Relaxed structures: Ga2PAs

Films of Ga2PAs with (100) faces were cut to different thicknesses. Each has the bulk's composition, and bare surfaces. Indices refer to the conventional cell of the ordered crystal (Pmn21). On the cubic axes of the simpler crystal in which P and As aren't told apart, (100) is of the type {110}. The in-plane lattice was held at the bulk's, and all atoms relaxed.

The (100) surface of Ga2PAs (Pmn21), 3.9 Å film, relaxed in PBEsol (VASP):
8
Lattice="7.8526 0 0 0 5.5342 0 0 0 14.9625" pbc="T T F"
As 6.869 3.941 6.188
P 2.948 3.937 6.353
Ga 1.005 2.991 7.22
Ga 4.885 2.966 7.197
Ga 6.847 0.224 7.742
Ga 2.968 0.199 7.766
P 4.904 1.17 8.61
As 0.983 1.174 8.775

The (100) surface of Ga2PAs (Pmn21), 5.9 Å film, relaxed in PBEsol (VASP):
12
Lattice="7.8526 0 0 0 5.5342 0 0 0 16.925" pbc="T T F"
As 6.841 4.188 6.209
P 2.978 4.158 6.336
Ga 1.017 3.019 6.849
Ga 4.877 2.929 6.877
As 0.993 1.181 8.463
P 4.892 1.179 8.463
Ga 2.997 5.26 8.463
Ga 6.815 5.298 8.463
Ga 4.877 2.929 10.048
Ga 1.017 3.019 10.076
P 2.978 4.158 10.589
As 6.841 4.188 10.716

The (100) surface of Ga2PAs (Pmn21), 7.9 Å film, relaxed in PBEsol (VASP):
16
Lattice="7.8526 0 0 0 5.5342 0 0 0 18.8875" pbc="T T F"
As 6.84 4.182 6.188
P 2.98 4.163 6.327
Ga 1.019 3.076 6.941
Ga 4.876 2.988 6.98
Ga 6.819 5.419 8.326
Ga 2.993 5.353 8.366
As 1 1.247 8.51
P 4.885 1.242 8.519
P 2.967 4.009 10.368
As 6.853 4.015 10.378
Ga 4.86 2.586 10.522
Ga 1.034 2.652 10.562
Ga 2.977 0.221 11.907
Ga 6.834 0.309 11.947
P 4.873 1.396 12.561
As 1.013 1.415 12.7
